Relaxed structures: ZrTe

The crystal structure of ZrTe was changed from P-6m2 to wurtzite, rocksalt or NiAs type. The composition was held, and the atoms and the lattice relaxed within each structure's symmetry.

ZrTe (P-6m2), relaxed in rMS-RPBEl (VASP):
{"group": "P-6m2", "cell": {"a": 3.769, "c": 3.881}, "sites": [["Te", "1d", "1/3", "2/3", 0.5], ["Zr", "1a", 0, 0, 0]]}

ZrTe (P-6m2), relaxed in SCAN (VASP):
{"group": "P-6m2", "cell": {"a": 3.786, "c": 3.859}, "sites": [["Te", "1d", "1/3", "2/3", 0.5], ["Zr", "1a", 0, 0, 0]]}

ZrTe (P-6m2), relaxed in HSE06 (VASP):
{"group": "P-6m2", "cell": {"a": 3.769, "c": 3.852}, "sites": [["Te", "1d", "1/3", "2/3", 0.5], ["Zr", "1a", 0, 0, 0]]}

ZrTe (P-6m2), relaxed in vdW-DF-cx (SIESTA):
{"group": "P-6m2", "cell": {"a": 3.773, "c": 3.899}, "sites": [["Te", "1d", "1/3", "2/3", 0.5], ["Zr", "1a", 0, 0, 0]]}

ZrTe (P63mc), unstable to distortion according to a learned potential, relaxed in PBEsol (VASP):
{"group": "P6_3mc", "cell": {"a": 3.63, "c": 9.502}, "sites": [["Te", "2b", "1/3", "2/3", 0.337], ["Zr", "2b", "1/3", "2/3", 0.039]]}

ZrTe (P63mc), unstable to distortion according to a learned potential, relaxed in rMS-RPBEl (VASP):
{"group": "P6_3mc", "cell": {"a": 3.676, "c": 9.571}, "sites": [["Te", "2b", "1/3", "2/3", 0.3379], ["Zr", "2b", "1/3", "2/3", 0.0381]]}

ZrTe (P63mc), unstable to distortion according to a learned potential, relaxed in SCAN (VASP):
{"group": "P6_3mc", "cell": {"a": 3.7, "c": 9.512}, "sites": [["Te", "2b", "1/3", "2/3", 0.3383], ["Zr", "2b", "1/3", "2/3", 0.0377]]}

ZrTe (P63mc), unstable to distortion according to a learned potential, relaxed in HSE06 (VASP):
{"group": "P6_3mc", "cell": {"a": 3.696, "c": 9.477}, "sites": [["Te", "2b", "1/3", "2/3", 0.3384], ["Zr", "2b", "1/3", "2/3", 0.0376]]}

ZrTe (P63mc), unstable to distortion according to a learned potential, relaxed in vdW-DF-cx (SIESTA):
{"group": "P6_3mc", "cell": {"a": 3.666, "c": 9.579}, "sites": [["Te", "2b", "1/3", "2/3", 0.337], ["Zr", "2b", "1/3", "2/3", 0.039]]}

ZrTe (Fm-3m), unstable to distortion according to a learned potential, relaxed in r2SCAN (VASP):
{"group": "Fm-3m", "cell": {"a": 5.87}, "sites": [["Te", "4b", 0, 0, 0.5], ["Zr", "4a", 0, 0, 0]]}

ZrTe (Fm-3m), unstable to distortion according to a learned potential, relaxed in PBEsol (VASP):
{"group": "Fm-3m", "cell": {"a": 5.799}, "sites": [["Te", "4b", 0, 0, 0.5], ["Zr", "4a", 0, 0, 0]]}

ZrTe (Fm-3m), unstable to distortion according to a learned potential, relaxed in rMS-RPBEl (VASP):
{"group": "Fm-3m", "cell": {"a": 5.844}, "sites": [["Te", "4b", 0, 0, 0.5], ["Zr", "4a", 0, 0, 0]]}

ZrTe (Fm-3m), unstable to distortion according to a learned potential, relaxed in SCAN (VASP):
{"group": "Fm-3m", "cell": {"a": 5.847}, "sites": [["Te", "4b", 0, 0, 0.5], ["Zr", "4a", 0, 0, 0]]}

ZrTe (Fm-3m), unstable to distortion according to a learned potential, relaxed in HSE06 (VASP):
{"group": "Fm-3m", "cell": {"a": 5.824}, "sites": [["Te", "4b", 0, 0, 0.5], ["Zr", "4a", 0, 0, 0]]}

ZrTe (Fm-3m), unstable to distortion according to a learned potential, relaxed in vdW-DF-cx (SIESTA):
{"group": "Fm-3m", "cell": {"a": 5.852}, "sites": [["Te", "4b", 0, 0, 0.5], ["Zr", "4a", 0, 0, 0]]}

ZrTe (P63/mmc), relaxed in rMS-RPBEl (VASP):
{"group": "P6_3/mmc", "cell": {"a": 3.709, "c": 7.947}, "sites": [["Te", "2c", "1/3", "2/3", 0.25], ["Zr", "2a", 0, 0, 0]]}

ZrTe (P63/mmc), relaxed in SCAN (VASP):
{"group": "P6_3/mmc", "cell": {"a": 3.719, "c": 7.919}, "sites": [["Te", "2c", "1/3", "2/3", 0.25], ["Zr", "2a", 0, 0, 0]]}

ZrTe (P63/mmc), relaxed in HSE06 (VASP):
{"group": "P6_3/mmc", "cell": {"a": 3.712, "c": 7.882}, "sites": [["Te", "2c", "1/3", "2/3", 0.25], ["Zr", "2a", 0, 0, 0]]}

ZrTe (P63/mmc), relaxed in vdW-DF-cx (SIESTA):
{"group": "P6_3/mmc", "cell": {"a": 3.734, "c": 7.915}, "sites": [["Te", "2c", "1/3", "2/3", 0.25], ["Zr", "2a", 0, 0, 0]]}
